Relaxed structures: CdSe

In CdSe, a fraction x of the Cd atoms was replaced by Sn. Every composition used one cell of 8 atoms with 4 of these sites, and the atoms and the lattice relaxed.

CdSe (Fm-3m), relaxed in MS-PBEl (VASP):
{"group": "Fm-3m", "cell": {"a": 5.715}, "sites": [["Cd", "4a", 0, 0, 0], ["Se", "4b", 0, 0, 0.5]]}

Cd3SnSe4 (Pm-3m), relaxed in PBEsol (VASP):
{"group": "Pm-3m", "cell": {"a": 5.703}, "sites": [["Cd", "3c", 0, 0.5, 0.5], ["Se", "1b", 0.5, 0.5, 0.5], ["Se", "3d", 0, 0, 0.5], ["Sn", "1a", 0, 0, 0]]}

Cd3SnSe4 (Pm-3m), relaxed in LDA (GPAW):
{"group": "Pm-3m", "cell": {"a": 5.63}, "sites": [["Cd", "3c", 0, 0.5, 0.5], ["Se", "1b", 0.5, 0.5, 0.5], ["Se", "3d", 0, 0, 0.5], ["Sn", "1a", 0, 0, 0]]}

Cd3SnSe4 (Pm-3m), relaxed in LAK (VASP):
{"group": "Pm-3m", "cell": {"a": 5.876}, "sites": [["Cd", "3c", 0, 0.5, 0.5], ["Se", "1b", 0.5, 0.5, 0.5], ["Se", "3d", 0, 0, 0.5], ["Sn", "1a", 0, 0, 0]]}

Cd3SnSe4 (Pm-3m), relaxed in MS-PBEl (VASP):
{"group": "Pm-3m", "cell": {"a": 5.777}, "sites": [["Cd", "3c", 0, 0.5, 0.5], ["Se", "1b", 0.5, 0.5, 0.5], ["Se", "3d", 0, 0, 0.5], ["Sn", "1a", 0, 0, 0]]}

CdSnSe2 (P4/mmm), relaxed in r2SCAN (VASP):
{"group": "P4/mmm", "cell": {"a": 4.14, "c": 5.837}, "sites": [["Cd", "1a", 0, 0, 0], ["Se", "1b", 0, 0, 0.5], ["Se", "1c", 0.5, 0.5, 0], ["Sn", "1d", 0.5, 0.5, 0.5]]}

CdSnSe2 (P4/mmm), relaxed in LDA (GPAW):
{"group": "P4/mmm", "cell": {"a": 4.048, "c": 5.701}, "sites": [["Cd", "1a", 0, 0, 0], ["Se", "1b", 0, 0, 0.5], ["Se", "1c", 0.5, 0.5, 0], ["Sn", "1d", 0.5, 0.5, 0.5]]}

CdSnSe2 (P4/mmm), relaxed in MS-PBEl (VASP):
{"group": "P4/mmm", "cell": {"a": 4.151, "c": 5.849}, "sites": [["Cd", "1a", 0, 0, 0], ["Se", "1b", 0, 0, 0.5], ["Se", "1c", 0.5, 0.5, 0], ["Sn", "1d", 0.5, 0.5, 0.5]]}

CdSn3Se4 (Pm-3m), relaxed in PBEsol (VASP):
{"group": "Pm-3m", "cell": {"a": 5.871}, "sites": [["Cd", "1b", 0.5, 0.5, 0.5], ["Se", "1a", 0, 0, 0], ["Se", "3c", 0, 0.5, 0.5], ["Sn", "3d", 0, 0, 0.5]]}

CdSn3Se4 (Pm-3m), relaxed in LDA (GPAW):
{"group": "Pm-3m", "cell": {"a": 5.803}, "sites": [["Cd", "1b", 0.5, 0.5, 0.5], ["Se", "1a", 0, 0, 0], ["Se", "3c", 0, 0.5, 0.5], ["Sn", "3d", 0, 0, 0.5]]}

CdSn3Se4 (Pm-3m), relaxed in MS-PBEl (VASP):
{"group": "Pm-3m", "cell": {"a": 5.946}, "sites": [["Cd", "1b", 0.5, 0.5, 0.5], ["Se", "1a", 0, 0, 0], ["Se", "3c", 0, 0.5, 0.5], ["Sn", "3d", 0, 0, 0.5]]}

SnSe (Fm-3m), relaxed in MS-PBEl (VASP):
{"group": "Fm-3m", "cell": {"a": 6.024}, "sites": [["Se", "4b", 0, 0, 0.5], ["Sn", "4a", 0, 0, 0]]}
